Relaxed structures: WTiO4

Biaxial strain was applied to WTiO4 in the (010) plane. Positive strain is tensile. Indices refer to the conventional cell of the ordered crystal (Cmmm). On the tetragonal axes of the simpler crystal in which Ti and W aren't told apart, (010) is of the type {110}. The atoms and the rest of the lattice relaxed, so that the only stress is the imposed one.

WTiO4 (Cmmm), -2% biaxial strain in the (010) plane, relaxed in PBE:
{"group": "Cmmm", "cell": {"a": 6.543, "b": 6.974, "c": 2.811}, "sites": [["O", "4h", 0.2047, 0.5, 0.5], ["O", "4i", 0, 0.2094, 0], ["Ti", "2b", 0, 0.5, 0], ["W", "2d", 0, 0, 0.5]]}

WTiO4 (Cmmm), -1% biaxial strain in the (010) plane, relaxed in PBE:
{"group": "Cmmm", "cell": {"a": 6.61, "b": 6.946, "c": 2.84}, "sites": [["O", "4h", 0.205, 0.5, 0.5], ["O", "4i", 0, 0.2086, 0], ["Ti", "2b", 0, 0.5, 0], ["W", "2d", 0, 0, 0.5]]}

WTiO4 (Cmmm), +1% biaxial strain in the (010) plane, relaxed in PBE:
{"group": "Cmmm", "cell": {"a": 6.744, "b": 6.888, "c": 2.898}, "sites": [["O", "4h", 0.2057, 0.5, 0.5], ["O", "4i", 0, 0.2067, 0], ["Ti", "2b", 0, 0.5, 0], ["W", "2d", 0, 0, 0.5]]}

WTiO4 (Cmmm), +2% biaxial strain in the (010) plane, relaxed in PBE:
{"group": "Cmmm", "cell": {"a": 6.811, "b": 6.858, "c": 2.926}, "sites": [["O", "4h", 0.2061, 0.5, 0.5], ["O", "4i", 0, 0.2058, 0], ["Ti", "2b", 0, 0.5, 0], ["W", "2d", 0, 0, 0.5]]}

WTiO4 (Cmmm), +2% biaxial strain in the (010) plane, other dimensions held, relaxed in PBE:
{"group": "Cmmm", "cell": {"a": 6.811, "b": 6.918, "c": 2.926}, "sites": [["O", "4h", 0.2059, 0.5, 0.5], ["O", "4i", 0, 0.2052, 0], ["Ti", "2b", 0, 0.5, 0], ["W", "2d", 0, 0, 0.5]]}
